Relaxed structures: Cu3Nb2O8

In Cu3Nb2O8, one Nb atom in 4 was replaced by Co or As. All runs used one cell of 26 atoms, in which the atoms and the lattice relaxed.

Cu3Nb2O8 (P-1), spin-polarized, not the ground state, relaxed in PBEsol:
{"group": "P-1", "cell": {"a": 5.185, "b": 5.431, "c": 6.006, "alpha": 73.48, "beta": 82.42, "gamma": 66.36}, "sites": [["Cu", "1a", 0, 0, 0], ["Cu", "2i", 0.4612, 0.0703, 0.2407], ["Nb", "2i", 0.2202, 0.5394, 0.6514], ["O", "2i", 0.1714, 0.3141, 0.4014], ["O", "2i", 0.2384, 0.2011, 0.9012], ["O", "2i", 0.2627, 0.7478, 0.832], ["O", "2i", 0.3645, 0.7373, 0.3687]]}

Co substituting for Nb in Cu3Nb2O8 (P-1), 1 in 4, spin-polarized, not the ground state, relaxed in PBEsol:
26
Lattice="-3.0278 4.9103 -0.0037 -1.31 -3.4443 5.6937 5.9515 1.4128 5.5936" pbc="T T T"
O -0.594 1.444 0.999
Nb 0.213 2.785 2.015
O -1.368 4.144 2.088
O 1.145 4.241 3.348
O -1.047 -0.681 3.419
O -0.805 2.191 3.623
Nb -2.32 3.553 3.694
Cu 3.306 0.758 4.22
Cu -1.973 0.669 4.301
O 1.522 -0.015 4.723
O 2.374 2.328 5.002
O -2.831 2.188 5.092
Cu 2.829 6.27 5.532
Cu 0.815 1.487 5.583
O 4.266 0.619 6.148
O -0.732 0.587 6.18
O 0.104 2.93 6.527
Cu 3.433 2.167 6.927
Cu -1.595 2.133 7.052
Nb 3.896 -0.659 7.634
O 2.388 0.703 7.771
O 2.663 3.601 7.838
O 0.65 -1.326 8.008
O 3.021 -1.161 9.287
Co 1.493 0.053 9.296
O 2.242 1.299 10.328

As substituting for Nb in Cu3Nb2O8 (P-1), 1 in 4, spin-polarized, not the ground state, relaxed in PBEsol:
26
Lattice="-2.9928 4.9403 0.0198 -1.3234 -3.4546 5.7625 5.924 1.4774 5.6782" pbc="T T T"
O -0.636 1.451 0.996
Nb 0.166 2.789 2.004
O -1.335 4.182 2.171
O -1.04 -0.657 3.418
O 1.187 4.275 3.414
O -0.787 2.208 3.654
Nb -2.297 3.609 3.804
Cu -1.948 0.73 4.346
Cu 3.277 0.812 4.308
O 1.528 -0.012 4.79
O 2.365 2.414 5.047
O -2.776 2.283 5.198
Cu 0.774 1.534 5.637
Cu 2.876 6.356 5.657
O -0.755 0.604 6.297
O 4.239 0.653 6.256
O 0.11 2.992 6.686
Cu 3.456 2.219 7.093
Cu -1.595 2.172 7.16
Nb 3.917 -0.625 7.684
O 2.319 0.738 7.893
O 2.666 3.651 8.021
O 0.6 -1.31 8.113
O 2.951 -1.1 9.367
As 1.503 0.144 9.439
O 2.265 1.345 10.502
